Relaxed structures: K4AlTaCl12

Biaxial strain was applied to K4AlTaCl12 in the (10-10) plane. Positive strain is tensile. Indices refer to the conventional cell of the ordered crystal (R-3m). The atoms and the rest of the lattice relaxed, so that the only stress is the imposed one.

K4AlTaCl12 (R-3m), +0.8% biaxial strain in the (10-10) plane, relaxed in PBEsol (GPAW):
{"group": "C2/m", "cell": {"a": 11.905, "b": 6.96, "c": 12.248, "beta": 108.64}, "sites": [["Al", "2a", 0, 0, 0], ["Cl", "4i", 0.1198, 0, 0.8822], ["Cl", "4i", 0.1223, 0.5, 0.3824], ["Cl", "8j", 0.1185, 0.2363, 0.1169], ["Cl", "8j", 0.1195, 0.2606, 0.617], ["K", "4i", 0.1075, 0, 0.3238], ["K", "4i", 0.1387, 0.5, 0.9157], ["Ta", "2d", 0, 0.5, 0.5]]}

K4AlTaCl12 (R-3m), +1.6% biaxial strain in the (10-10) plane, relaxed in PBEsol (GPAW):
{"group": "C2/m", "cell": {"a": 11.853, "b": 7.015, "c": 12.313, "beta": 108.19}, "sites": [["Al", "2a", 0, 0, 0], ["Cl", "4i", 0.1204, 0, 0.8825], ["Cl", "4i", 0.1232, 0.5, 0.3829], ["Cl", "8j", 0.1184, 0.2348, 0.1158], ["Cl", "8j", 0.1192, 0.2624, 0.616], ["K", "4i", 0.1063, 0, 0.3215], ["K", "4i", 0.1393, 0.5, 0.9169], ["Ta", "2d", 0, 0.5, 0.5]]}

K4AlTaCl12 (R-3m), +2.4% biaxial strain in the (10-10) plane, relaxed in PBEsol (GPAW):
{"group": "C2/m", "cell": {"a": 11.807, "b": 7.07, "c": 12.377, "beta": 107.74}, "sites": [["Al", "2a", 0, 0, 0], ["Cl", "4i", 0.1207, 0, 0.8825], ["Cl", "4i", 0.1233, 0.5, 0.3825], ["Cl", "8j", 0.1184, 0.2333, 0.1146], ["Cl", "8j", 0.1193, 0.2641, 0.6145], ["K", "4i", 0.1054, 0, 0.3192], ["K", "4i", 0.1401, 0.5, 0.9182], ["Ta", "2d", 0, 0.5, 0.5]]}

K4AlTaCl12 (R-3m), +2.4% biaxial strain in the (10-10) plane, other dimensions held, relaxed in PBEsol (GPAW):
{"group": "C2/m", "cell": {"a": 11.959, "b": 7.07, "c": 12.445, "beta": 108.68}, "sites": [["Al", "2a", 0, 0, 0], ["Cl", "4i", 0.119, 0, 0.8837], ["Cl", "4i", 0.1221, 0.5, 0.3845], ["Cl", "8j", 0.1183, 0.2333, 0.115], ["Cl", "8j", 0.1188, 0.2641, 0.6154], ["K", "4i", 0.1072, 0, 0.3191], ["K", "4i", 0.1395, 0.5, 0.9196], ["Ta", "2d", 0, 0.5, 0.5]]}
